Relaxed structures: Pb3CdSeTe3

Shear strain was applied to Pb3CdSeTe3 between [010] and [100]. The strain is the decrease of the right angle between them, in hundredths of a radian. Indices refer to the conventional cell of the ordered crystal (Amm2). Only the atoms relaxed in the strained cells.

Pb3CdSeTe3 (Amm2), +1.2% shear strain between [010] and [100], relaxed in PBEsol (VASP):
{"group": "C2", "cell": {"a": 12.21, "b": 9.148, "c": 4.511, "beta": 90.69}, "sites": [["Cd", "2b", 0, 0.6943, 0.5], ["Pb", "2b", 0, 0.2213, 0.5], ["Pb", "4c", 0.2405, 0.012, 0], ["Se", "2a", 0, 0.0167, 0], ["Te", "2a", 0, 0.4984, 0], ["Te", "4c", 0.2309, 0.7726, 0.4998]]}

Pb3CdSeTe3 (Amm2), +2.4% shear strain between [010] and [100], relaxed in PBEsol (VASP):
{"group": "C2", "cell": {"a": 12.211, "b": 9.148, "c": 4.511, "beta": 91.38}, "sites": [["Cd", "2b", 0, 0.6944, 0.5], ["Pb", "2b", 0, 0.2214, 0.5], ["Pb", "4c", 0.2405, 0.012, 0], ["Se", "2a", 0, 0.0167, 0], ["Te", "2a", 0, 0.4985, 0], ["Te", "4c", 0.2309, 0.7726, 0.4997]]}

Pb3CdSeTe3 (Amm2), +3.6% shear strain between [010] and [100], relaxed in PBEsol (VASP):
{"group": "C2", "cell": {"a": 12.212, "b": 9.148, "c": 4.511, "beta": 92.06}, "sites": [["Cd", "2b", 0, 0.6944, 0.5], ["Pb", "2b", 0, 0.2214, 0.5], ["Pb", "4c", 0.2405, 0.0119, 0.0001], ["Se", "2a", 0, 0.0168, 0], ["Te", "2a", 0, 0.4985, 0], ["Te", "4c", 0.2309, 0.7726, 0.4995]]}
